Relaxed structures: TaW3Ag

Films of TaW3Ag with (010) faces were cut to different thicknesses. Each has the bulk's composition, and bare surfaces. Indices refer to the conventional cell of the ordered crystal (Cm). The in-plane lattice was held at the bulk's, and all atoms relaxed.

TaW3Ag (Cm), relaxed in PBE (CP2K):
{"group": "Cm", "cell": {"a": 13.399, "b": 4.596, "c": 2.726, "beta": 97.25}, "sites": [["Ag", "2a", 0.2007, 0, 0.8004], ["Ta", "2a", 0.4988, 0.5, 0.002], ["W", "2a", 0.096, 0.5, 0.3931], ["W", "2a", 0.3037, 0.5, 0.2171], ["W", "2a", 0.4009, 0, 0.5875]]}

The (010) surface of TaW3Ag (Cm), 4.6 Å film, relaxed in PBEsol (GPAW):
10
Lattice="13.198 -0.0001 0 -0.2049 2.6937 0 0 0 15.2768" pbc="T T F"
Ag 3.693 0.605 6.066
Ta 6.732 1.239 6.186
W 9.208 2.358 6.6
W 1.056 1.778 6.844
W 11.793 0.754 7.158
W 5.092 2.101 8.118
W 7.758 0.431 8.432
W 2.712 1.011 8.677
Ta 0.03 2.586 9.091
Ag 10.19 1.952 9.211

The (010) surface of TaW3Ag (Cm), 4.6 Å film, relaxed in PBE (CP2K):
10
Lattice="13.3314 -0.01 0 -0.209 2.7177 0 0 0 15.2768" pbc="T T F"
Ag 3.716 0.614 5.973
Ta 6.835 1.229 6.161
W 9.312 2.373 6.632
W 1.036 1.794 6.839
W 11.906 0.76 7.203
W 5.136 2.124 8.074
W 7.806 0.43 8.438
W 2.751 1.019 8.645
Ta 0.065 2.592 9.116
Ag 10.278 1.968 9.303

The (010) surface of TaW3Ag (Cm), 6.8 Å film, relaxed in PBEsol (GPAW):
15
Lattice="13.198 -0.0001 0 -0.2049 2.6937 0 0 0 17.5536" pbc="T T F"
Ag 3.892 0.298 6.437
W 11.887 0.806 6.464
Ta 6.528 1.449 6.527
W 1.131 1.742 6.612
W 9.047 2.511 6.663
W 7.855 0.598 8.777
W 2.507 1.17 8.777
Ag 10.505 1.299 8.777
W 5.171 2.222 8.777
Ta 12.937 2.651 8.777
W 1.131 1.742 10.942
W 9.047 2.511 10.891
Ta 6.528 1.449 11.026
Ag 3.892 0.298 11.117
W 11.887 0.806 11.089

The (010) surface of TaW3Ag (Cm), 6.8 Å film, relaxed in PBE (CP2K):
15
Lattice="13.3314 -0.01 0 -0.209 2.7177 0 0 0 17.5536" pbc="T T F"
Ag 3.932 0.293 6.377
W 12.016 0.776 6.456
Ta 6.597 1.467 6.51
W 1.136 1.74 6.599
W 9.115 2.542 6.633
W 7.94 0.597 8.777
W 2.533 1.167 8.777
Ag 10.604 1.355 8.777
W 5.232 2.251 8.777
Ta 13.076 2.654 8.777
W 9.115 2.542 10.921
Ta 6.597 1.467 11.044
W 1.136 1.74 10.955
W 12.016 0.776 11.097
Ag 3.932 0.293 11.176

The (010) surface of TaW3Ag (Cm), 9.1 Å film, relaxed in PBEsol (GPAW):
20
Lattice="13.198 -0.0001 0 -0.2049 2.6937 0 0 0 19.8304" pbc="T T F"
Ag 3.813 0.618 6.314
Ta 6.666 1.344 6.425
W 11.902 0.845 6.568
W 1.139 1.833 6.691
W 9.133 2.465 6.727
W 5.106 2.192 8.508
W 7.831 0.529 8.753
W 2.483 1.065 8.803
Ag 10.488 1.242 8.915
Ta 12.901 2.681 8.869
Ag 3.787 2.589 10.915
Ta 6.404 1.334 10.961
W 8.979 2.412 11.028
W 1.129 1.876 11.078
W 11.807 0.845 11.322
W 7.841 0.486 13.14
W 2.637 1.118 13.104
W 5.201 2.192 13.262
Ta -0.035 2.691 13.406
Ag 10.309 1.965 13.517

The (010) surface of TaW3Ag (Cm), 9.1 Å film, relaxed in PBE (CP2K):
20
Lattice="13.3314 -0.01 0 -0.209 2.7177 0 0 0 19.8304" pbc="T T F"
Ag 3.858 0.596 6.239
Ta 6.742 1.347 6.4
W 12.017 0.833 6.55
W 1.128 1.844 6.652
W 9.21 2.482 6.696
W 5.175 2.205 8.491
W 7.918 0.518 8.752
W 2.5 1.082 8.764
Ag 10.589 1.287 8.921
Ta 13.036 2.699 8.857
Ag 3.818 2.651 10.91
Ta 6.475 1.345 10.973
W 1.148 1.882 11.078
W 9.062 2.436 11.066
W 11.945 0.841 11.339
W 2.648 1.128 13.134
W 7.899 0.48 13.178
W 5.247 2.197 13.281
Ta -0.028 2.71 13.431
Ag 10.419 1.95 13.592
